Relaxed structures: HfSnPtSe6

Hydrostatic pressure was applied to HfSnPtSe6. The atoms and the lattice relaxed at each pressure.

HfSnPtSe6 (R3), at 1.5 GPa, relaxed in r2SCAN+D3(BJ):
{"group": "R3", "cell": {"a": 6.437, "c": 17.834}, "sites": [["Hf", "3a", 0, 0, 0.6691], ["Pt", "3a", 0, 0, 0.0004], ["Se", "9b", 0.0042, 0.317, 0.0851], ["Se", "9b", 0.0241, 0.6738, 0.5816], ["Sn", "3a", 0, 0, 0.3305]]}

HfSnPtSe6 (R3), at 1.5 GPa, relaxed in rVV10:
{"group": "R3", "cell": {"a": 6.582, "c": 17.585}, "sites": [["Hf", "3a", 0, 0, 0.3301], ["Pt", "3a", 0, 0, 0.9996], ["Se", "9b", 0.0124, 0.6929, 0.0878], ["Se", "9b", 0.0186, 0.3502, 0.5789], ["Sn", "3a", 0, 0, 0.6703]]}

HfSnPtSe6 (R3), at 1.5 GPa, relaxed in HSE06+D3(BJ):
{"group": "R3", "cell": {"a": 6.36, "c": 17.257}, "sites": [["Hf", "3a", 0, 0, 0.6699], ["Pt", "3a", 0, 0, 0.0006], ["Se", "9b", 0.0074, 0.3189, 0.0879], ["Se", "9b", 0.0251, 0.6744, 0.5788], ["Sn", "3a", 0, 0, 0.3295]]}

HfSnPtSe6 (R3), at 3 GPa, relaxed in r2SCAN+D3(BJ):
{"group": "R3", "cell": {"a": 6.403, "c": 17.435}, "sites": [["Hf", "3a", 0, 0, 0.3303], ["Pt", "3a", 0, 0, 0.9995], ["Se", "9b", 0.0084, 0.6912, 0.0871], ["Se", "9b", 0.0204, 0.3483, 0.5796], ["Sn", "3a", 0, 0, 0.6702]]}

HfSnPtSe6 (R3), at 3 GPa, relaxed in rVV10:
{"group": "R3", "cell": {"a": 6.552, "c": 17.187}, "sites": [["Hf", "3a", 0, 0, 0.3295], ["Pt", "3a", 0, 0, 0.9995], ["Se", "9b", 0.0126, 0.6528, 0.7564], ["Se", "9b", 0.0186, 0.3488, 0.5769], ["Sn", "3a", 0, 0, 0.671]]}

HfSnPtSe6 (R3), at 3 GPa, relaxed in HSE06+D3(BJ):
{"group": "R3", "cell": {"a": 6.328, "c": 16.944}, "sites": [["Hf", "3a", 0, 0, 0.6704], ["Pt", "3a", 0, 0, 0.0008], ["Se", "9b", 0.0087, 0.3203, 0.0896], ["Se", "9b", 0.0255, 0.6757, 0.5771], ["Sn", "3a", 0, 0, 0.3288]]}

HfSnPtSe6 (R3), at 4.5 GPa, relaxed in r2SCAN+D3(BJ):
{"group": "R3", "cell": {"a": 6.372, "c": 17.139}, "sites": [["Hf", "3a", 0, 0, 0.6701], ["Pt", "3a", 0, 0, 0.0006], ["Se", "9b", 0.0066, 0.3196, 0.0887], ["Se", "9b", 0.0248, 0.6762, 0.578], ["Sn", "3a", 0, 0, 0.3292]]}

HfSnPtSe6 (R3), at 4.5 GPa, relaxed in rVV10:
{"group": "R3", "cell": {"a": 6.523, "c": 16.902}, "sites": [["Hf", "3a", 0, 0, 0.3292], ["Pt", "3a", 0, 0, 0.9995], ["Se", "9b", 0.0117, 0.652, 0.7579], ["Se", "9b", 0.0184, 0.348, 0.5754], ["Sn", "3a", 0, 0, 0.6713]]}

HfSnPtSe6 (R3), at 4.5 GPa, relaxed in HSE06+D3(BJ):
{"group": "R3", "cell": {"a": 6.296, "c": 16.733}, "sites": [["Hf", "3a", 0, 0, 0.3293], ["Pt", "3a", 0, 0, 0.999], ["Se", "9b", 0.01, 0.6926, 0.0909], ["Se", "9b", 0.0213, 0.3453, 0.5757], ["Sn", "3a", 0, 0, 0.6718]]}
